Relaxed structures: Na2SnWO6

In Na2SnWO6, one W atom in 4 was replaced by Nb or Mo. All runs used one cell of 40 atoms, in which the atoms and the lattice relaxed.

Nb substituting for W in Na2SnWO6 (R-3), 1 in 4, spin-polarized, relaxed in PBEsol (VASP):
{"group": "R-3", "cell": {"a": 11.019, "c": 13.612}, "sites": [["Na", "6c", 0, 0, 0.2535], ["Na", "18f", 0.0022, 0.5012, 0.2504], ["Nb", "3b", 0, 0, 0.5], ["O", "18f", 0.0057, 0.2184, 0.7541], ["O", "18f", 0.0086, 0.7199, 0.7514], ["O", "18f", 0.0492, 0.1645, 0.4175], ["O", "18f", 0.0504, 0.8774, 0.9141], ["Sn", "3a", 0, 0, 0], ["Sn", "9e", 0, 0.5, 0], ["W", "9d", 0, 0.5, 0.5]]}

Mo substituting for W in Na2SnWO6 (R-3), 1 in 4, relaxed in PBEsol (VASP):
{"group": "R-3", "cell": {"a": 10.974, "c": 13.53}, "sites": [["Mo", "3b", 0, 0, 0.5], ["Na", "6c", 0, 0, 0.2529], ["Na", "18f", 0.0012, 0.5006, 0.2512], ["O", "18f", 0.006, 0.217, 0.7527], ["O", "18f", 0.0069, 0.7175, 0.7519], ["O", "18f", 0.0453, 0.1599, 0.4193], ["O", "18f", 0.0501, 0.8769, 0.9143], ["Sn", "3a", 0, 0, 0], ["Sn", "9e", 0, 0.5, 0], ["W", "9d", 0, 0.5, 0.5]]}
